Magnetic moments of Er2La3Mn2 (C2/c)

The starting structure is that of La5Ru2 (C2/c), with the La on one of its sites replaced by Er, and Ru replaced by Mn.

Method
VASP relaxed the atoms and the lattice in PBE, with PBE PAW potentials (Mn_pv, La, Er_3), a 520 eV cutoff, Gaussian smearing of 0.1 eV and 5×5×4 k-points along the computed cell's own vectors. The spins are collinear and spin–orbit coupling is left out, so no moment has an orbital part. An atom's moment is the part within a sphere round it, so the atoms' moments needn't add up to the cell's. In a test, such moments on V to Ni lay typically 0.2 to 0.4 μB from measured ordered moments. In a test, a search of spin orders like the one below ended with antiparallel spins for three in four known antiferromagnets, and with parallel ones for seven in eight ferromagnets.

Computing times, on virtual CPUs of a shared Intel Xeon server
Method | k-points | Work | Runs | Total CPU time
PBE (VASP) | 5×5×4 | 1 cell of 14 atoms, relaxed | 10 | 34 h
A total includes any relaxation, mostly from another method's geometry, and further runs for band edges, spin states, other properties or references, whose cells and meshes can differ.

The 4f electrons of Er are frozen in the core, as in Er³⁺, so no computed moment includes theirs. By Hund's rules the free ion has 9 μB, from spin and orbit together, and a crystal's field can lower that. The PBE formation energy is against the pure elements, each relaxed by the same method, and has no fitted corrections. In a test on known compounds, such values lay typically 0.05 eV per atom from measured enthalpies, and over 0.18 in one case of ten.

Structure
The crystal is monoclinic, C2/c (No. 15), with a = 16.527 Å, b = 6.658 Å, c = 7.180 Å, β = 97.1°. These and the sites are of the conventional cell, and the computed one has 14 atoms.

Element | Site | Position | Spin moment in PBE, without the 4f electrons of Er (μB)
Mn | 8f | 0.1148, 0.2841, 0.0673 | 2.47
La | 8f | 0.0985, 0.1348, 0.4070 | −0.19
La | 4e | 0, 0.5913, 1/4 | −0.19
Er | 8f | 0.2782, 0.0705, 0.1888 | −0.26

Results
Property | Method and value
Net spin moment of the 14-atom cell, without the 4f electrons of Er | PBE gives 6.49 μB
Formation energy | PBE gives 0.177 eV/atom
Volume | PBE gives 28.00 Å³ per atom

In PBE the state given has parallel spins, and no gap or one of under 0.1 eV. Its spins started with sizes of 4 μB on Mn. The crystal was first relaxed from a start with parallel spins, and two other patterns of signs were then tried at that geometry. The first state is the one given. The nearest other had antiparallel spins that cancel, and lay 18 meV per atom of Mn above it. An order that wasn't tried may lie lower. The relaxation kept the symmetry of the atoms and their starting spins. Any distortions of under 0.02 Å were then averaged out.

As the formation energy is positive, the crystal is unstable against its elements in this method.